Relaxed structures: MgCd3S2Se2

One point defect at a time was put into MgCd3S2Se2: Mg vacancy; Cd vacancy (next to 4 Se). The perfect cell has 32 atoms. Its lattice was held, and the atoms relaxed.

MgCd3S2Se2 (R3m), relaxed in r2SCAN:
{"group": "R3m", "cell": {"a": 4.206, "c": 41.371}, "sites": [["Cd", "3a", 0, 0, 0.0009], ["Cd", "3a", 0, 0, 0.2464], ["Cd", "3a", 0, 0, 0.4985], ["Mg", "3a", 0, 0, 0.7538], ["S", "3a", 0, 0, 0.185], ["S", "3a", 0, 0, 0.4368], ["Se", "3a", 0, 0, 0.6916], ["Se", "3a", 0, 0, 0.937]]}

A neutral Mg vacancy in MgCd3S2Se2 (R3m), 32-atom cell, spin-polarized, relaxed in r2SCAN:
{"group": "R3m", "cell": {"a": 8.413, "c": 41.371}, "sites": [["Cd", "3a", 0, 0, 0.5008], ["Cd", "3a", 0, 0, 0.7487], ["Cd", "3a", 0, 0, 0.9976], ["Cd", "9b", 0.0001, 0.5, 0.7454], ["Cd", "9b", 0.1686, 0.3373, 0.3313], ["Cd", "9b", 0.1758, 0.3516, 0.8351], ["Mg", "9b", 0.1686, 0.3372, 0.5856], ["S", "3a", 0, 0, 0.6876], ["S", "3a", 0, 0, 0.9358], ["S", "9b", 0.1668, 0.3336, 0.0177], ["S", "9b", 0.1833, 0.3666, 0.2709], ["Se", "3a", 0, 0, 0.1985], ["Se", "3a", 0, 0, 0.4365], ["Se", "9b", 0.1682, 0.3364, 0.5232], ["Se", "9b", 0.169, 0.338, 0.771]]}

A neutral Mg vacancy in MgCd3S2Se2 (R3m), 32-atom cell, spin-polarized, relaxed in PBEsol:
{"group": "R3m", "cell": {"a": 8.361, "c": 40.997}, "sites": [["Cd", "3a", 0, 0, 0.501], ["Cd", "3a", 0, 0, 0.7476], ["Cd", "3a", 0, 0, 0.9978], ["Cd", "9b", 0, 0.5, 0.7453], ["Cd", "9b", 0.1678, 0.3356, 0.3302], ["Cd", "9b", 0.1755, 0.351, 0.8353], ["Mg", "9b", 0.0008, 0.5004, 0.254], ["S", "3a", 0, 0, 0.6865], ["S", "3a", 0, 0, 0.9362], ["S", "9b", 0.167, 0.3341, 0.0178], ["S", "9b", 0.1748, 0.3495, 0.27], ["Se", "3a", 0, 0, 0.199], ["Se", "3a", 0, 0, 0.4367], ["Se", "9b", 0.1682, 0.3364, 0.5235], ["Se", "9b", 0.1685, 0.337, 0.771]]}

A neutral Cd vacancy (next to 4 Se) in MgCd3S2Se2 (R3m), 32-atom cell, relaxed in r2SCAN:
{"group": "R3m", "cell": {"a": 8.413, "c": 41.371}, "sites": [["Cd", "3a", 0, 0, 0.2469], ["Cd", "3a", 0, 0, 0.4985], ["Cd", "9b", 0, 0.5, 0.4982], ["Cd", "9b", 0.0091, 0.5045, 0.0018], ["Cd", "9b", 0.1755, 0.351, 0.5803], ["Mg", "3a", 0, 0, 0.7536], ["Mg", "9b", 0.0001, 0.5001, 0.7524], ["S", "3a", 0, 0, 0.1852], ["S", "3a", 0, 0, 0.4364], ["S", "9b", 0, 0.5, 0.4364], ["S", "9b", 0.167, 0.3339, 0.5187], ["Se", "3a", 0, 0, 0.6907], ["Se", "3a", 0, 0, 0.9433], ["Se", "9b", 0.0203, 0.5101, 0.6898], ["Se", "9b", 0.1682, 0.3365, 0.2705]]}

A neutral Cd vacancy (next to 4 Se) in MgCd3S2Se2 (R3m), 32-atom cell, relaxed in PBEsol:
{"group": "R3m", "cell": {"a": 8.361, "c": 40.997}, "sites": [["Cd", "3a", 0, 0, 0.2471], ["Cd", "3a", 0, 0, 0.4986], ["Cd", "9b", 0.0113, 0.5056, 0.0021], ["Cd", "9b", 0.1667, 0.3335, 0.8317], ["Cd", "9b", 0.1761, 0.3521, 0.5805], ["Mg", "3a", 0, 0, 0.7537], ["Mg", "9b", 0.0002, 0.5001, 0.7521], ["S", "3a", 0, 0, 0.1854], ["S", "3a", 0, 0, 0.4365], ["S", "9b", 0.1668, 0.3336, 0.7699], ["S", "9b", 0.167, 0.334, 0.5188], ["Se", "3a", 0, 0, 0.6903], ["Se", "3a", 0, 0, 0.9442], ["Se", "9b", 0.0267, 0.5133, 0.6888], ["Se", "9b", 0.1684, 0.3369, 0.2706]]}
